Hf3TiC2Se2 (P-3m1)

This crystal was built from Hf3TiC2S2 (P3m1) by rearranging the Ti and Hf atoms into a pattern of space group P-3m1, then replacing S by Se.

Method
Structure relaxed by r2SCAN in the program VASP. Relaxed separately: PBEsol (Quantum ESPRESSO) and the machine-learned potential SevenNet-l3i5.

Computing times, on virtual CPUs of a shared Intel Xeon server
Method | k-points | One run
r2SCAN (VASP) | 11×11×1 | not given
r2SCAN (GPAW) | 11×11×1 | 5.9 min on 8 CPUs
PBEsol (Quantum ESPRESSO) | 11×11×1 | not given
SCAN+rVV10 (VASP) | 11×11×1 | not given
SevenNet-l3i5 | n/a | under 1 s on 1 CPU
One run is the wall time to compute the 16-atom cell from scratch, at fixed geometry with those k-points, plus any analysis of its bands, orbitals and charges, which differs between methods.

The formation energy's elemental references include diamond-cubic C. The density of states is a broadened average over interpolated bands, and can be 20% or more from the value at the Fermi level itself.

Structure
The crystal is trigonal (P-3m1). Its primitive cell in fractional coordinates:
a, b, c = 3.395, 3.395, 24.396 Å; α, β, γ = 90°, 90°, 120°
C 0.6667 0.3333 0.2107
C 0.6667 0.3333 0.6995
C 0.6667 0.3333 0.4551
C 0.6667 0.3333 0.9551
Se 0 0 0.3379
Se 0 0 0.8273
Se 0.3333 0.6667 0.0829
Se 0.3333 0.6667 0.5723
Ti 0.3333 0.6667 0.4124
Ti 0 0 0.4978
Hf 0.3333 0.6667 0.9067
Hf 0 0 0.0035
Hf 0 0 0.1622
Hf 0 0 0.6506
Hf 0.3333 0.6667 0.2596
Hf 0.3333 0.6667 0.748

Stability
At 0 K, SevenNet-l3i5 finds no imaginary vibration in a supercell of 64 atoms.

Properties
Method | Formation energy (eV/atom) | Volume per atom (Å³) | Bulk modulus (GPa) | Density of states within 0.4 eV of E_F (states/eV per atom)
r2SCAN | −1.324 | 15.22 | n/a | 0.22
PBEsol | −1.236 | 14.85 | n/a | 0.22
SevenNet-l3i5 | −1.152 | 15.50 | 163 | n/a

It has no band gap in r2SCAN, and the states at the Fermi level are mainly Hf d and Ti d.